Hexagonal Cd4FeGaO7 from first principles

The starting structure is that of Zn4InGaO7 (P63/mmc), with In replaced by Fe, and Zn replaced by Cd.

Method
VASP relaxed the atoms and the lattice in PBE+U, with PBE PAW potentials (O, Fe_pv, Ga_d, Cd), a 520 eV cutoff, Gaussian smearing of 0.05 eV, U = 5.3 eV on Fe d and 8×8×1 k-points along the computed cell's own vectors. r2SCAN was run once at that geometry, with no U, from the same starting spins. The spins are collinear and spin–orbit coupling is left out, so no moment has an orbital part. An atom's moment is the part within a sphere round it, so the atoms' moments needn't add up to the cell's. In a test, such moments on V to Ni lay typically 0.2 to 0.4 μB from measured ordered moments. In a test, a search of spin orders like the one below ended with antiparallel spins for three in four known antiferromagnets, and with parallel ones for seven in eight ferromagnets.

Computing times, on virtual CPUs of a shared Intel Xeon server
Method | k-points | Work | Runs | Total CPU time
PBE+U (VASP) | 8×8×1 | 1 cell of 26 atoms, relaxed | 3 | 2.2 h
r2SCAN (VASP) | 8×8×1 | 1 cell of 26 atoms, fixed geometry | 1 | 3.4 h
A total includes any relaxation, mostly from another method's geometry, and further runs for band edges, spin states, other properties or references, whose cells and meshes can differ.

The PBE+U formation energy is against the pure elements, each relaxed by the same method but with no U on Fe. It includes the fitted corrections of Wang et al. (2021) that the Materials Project uses: −0.687 eV for each O and −2.256 eV for each Fe. In a test on known compounds, such values lay typically 0.05 eV per atom from measured enthalpies, and over 0.18 in one case of ten. It doesn't show whether the crystal is stable against other compounds.

Results
Property | Method and value
Net spin moment of the 26-atom cell | PBE+U gives 9.99 μB, r2SCAN gives 10.00 μB
Formation energy | PBE+U gives −1.495 eV/atom
Volume | PBE+U gives 14.38 Å³ per atom

In PBE+U the state given has parallel spins, and a gap at the computed k-points. Its spins started with sizes of 5 μB on Fe. The crystal was first relaxed from a start with parallel spins, and one other pattern of signs was then tried at that geometry. The first state is the one given. The other had antiparallel spins that cancel, and lay within 1 meV per atom of Fe of it, above or below. So small a difference leaves the true order open. The relaxation kept the symmetry of the atoms and their starting spins. Any distortions of under 0.02 Å were then averaged out.

Structure
The crystal is hexagonal, P63/mmc (No. 194), with a = 3.443 Å, c = 36.425 Å. These and the sites are of the conventional cell, and the computed one has 26 atoms.

Element | Site | Position | Spin moment in PBE+U (μB) | Spin moment in r2SCAN (μB)
O | 4f | 2/3, 1/3, 0.0250 | 0.25 | 0.33
O | 4e | 0, 0, 0.1110 | 0.01 | 0.01
O | 4f | 2/3, 1/3, 0.1960 | 0.00 | 0.00
O | 2b | 0, 0, 1/4 | 0.00 | 0.00
Fe | 2a | 0, 0, 0 | 4.30 | 4.15
Ga | 2d | 2/3, 1/3, 1/4 | 0.00 | 0.00
Cd | 4f | 2/3, 1/3, 0.0860 | 0.01 | 0.01
Cd | 4e | 0, 0, 0.1719 | 0.00 | 0.00